Relaxed structures: Sc5Bi4Te

In Sc5Bi4Te, a fraction x of the Bi atoms was replaced by Sb. Every composition used one cell of 20 atoms with 8 of these sites, and the atoms and the lattice relaxed.

Sc10Bi5Sb3Te2 (Amm2), relaxed in PBEsol (VASP):
{"group": "Amm2", "cell": {"a": 5.874, "b": 5.875, "c": 29.369}, "sites": [["Bi", "2a", 0, 0, 0.2998], ["Bi", "2a", 0, 0, 0.6997], ["Bi", "2a", 0, 0, 0.9012], ["Bi", "2b", 0.5, 0, 0.2001], ["Bi", "2b", 0.5, 0, 0.5994], ["Sb", "2a", 0, 0, 0.0995], ["Sb", "2b", 0.5, 0, 0.4006], ["Sb", "2b", 0.5, 0, 0.8004], ["Sc", "2a", 0, 0, 0.0017], ["Sc", "2a", 0, 0, 0.1985], ["Sc", "2a", 0, 0, 0.4002], ["Sc", "2a", 0, 0, 0.5992], ["Sc", "2a", 0, 0, 0.8004], ["Sc", "2b", 0.5, 0, 0.0993], ["Sc", "2b", 0.5, 0, 0.3017], ["Sc", "2b", 0.5, 0, 0.4986], ["Sc", "2b", 0.5, 0, 0.7016], ["Sc", "2b", 0.5, 0, 0.8989], ["Te", "2a", 0, 0, 0.4998], ["Te", "2b", 0.5, 0, 0.9994]]}

Sc10Bi3Sb5Te2 (Amm2), relaxed in PBEsol (VASP):
{"group": "Amm2", "cell": {"a": 5.848, "b": 5.848, "c": 29.235}, "sites": [["Bi", "2a", 0, 0, 0.7002], ["Bi", "2b", 0.5, 0, 0.1996], ["Bi", "2b", 0.5, 0, 0.4015], ["Sb", "2a", 0, 0, 0.0994], ["Sb", "2a", 0, 0, 0.2995], ["Sb", "2a", 0, 0, 0.9013], ["Sb", "2b", 0.5, 0, 0.6003], ["Sb", "2b", 0.5, 0, 0.7997], ["Sc", "2a", 0, 0, 0.0007], ["Sc", "2a", 0, 0, 0.1997], ["Sc", "2a", 0, 0, 0.3982], ["Sc", "2a", 0, 0, 0.5993], ["Sc", "2a", 0, 0, 0.8019], ["Sc", "2b", 0.5, 0, 0.0989], ["Sc", "2b", 0.5, 0, 0.3003], ["Sc", "2b", 0.5, 0, 0.5026], ["Sc", "2b", 0.5, 0, 0.7002], ["Sc", "2b", 0.5, 0, 0.8983], ["Te", "2a", 0, 0, 0.4993], ["Te", "2b", 0.5, 0, 0.9992]]}

Sc5BiSb3Te (Cmcm), relaxed in PBEsol (VASP):
{"group": "Cmcm", "cell": {"a": 5.835, "b": 29.165, "c": 5.835}, "sites": [["Bi", "4c", 0, 0.0497, 0.25], ["Sb", "4c", 0, 0.1514, 0.75], ["Sb", "4c", 0, 0.3495, 0.75], ["Sb", "4c", 0, 0.4503, 0.25], ["Sc", "4c", 0, 0.052, 0.75], ["Sc", "4c", 0, 0.1506, 0.25], ["Sc", "4c", 0, 0.2505, 0.75], ["Sc", "4c", 0, 0.3514, 0.25], ["Sc", "4c", 0, 0.4497, 0.75], ["Te", "4c", 0, 0.2507, 0.25]]}

Sc5Sb4Te (I4/mmm), relaxed in r2SCAN (VASP):
{"group": "I4/mmm", "cell": {"a": 4.164, "c": 29.454}, "sites": [["Sb", "4e", 0, 0, 0.0993], ["Sb", "4e", 0, 0, 0.2996], ["Sc", "2a", 0, 0, 0], ["Sc", "4e", 0, 0, 0.1999], ["Sc", "4e", 0, 0, 0.398], ["Te", "2b", 0, 0, 0.5]]}

Sc5Sb4Te (I4/mmm), relaxed in PBEsol (VASP):
{"group": "I4/mmm", "cell": {"a": 4.107, "c": 29.037}, "sites": [["Sb", "4e", 0, 0, 0.0994], ["Sb", "4e", 0, 0, 0.2997], ["Sc", "2a", 0, 0, 0], ["Sc", "4e", 0, 0, 0.1999], ["Sc", "4e", 0, 0, 0.3986], ["Te", "2b", 0, 0, 0.5]]}
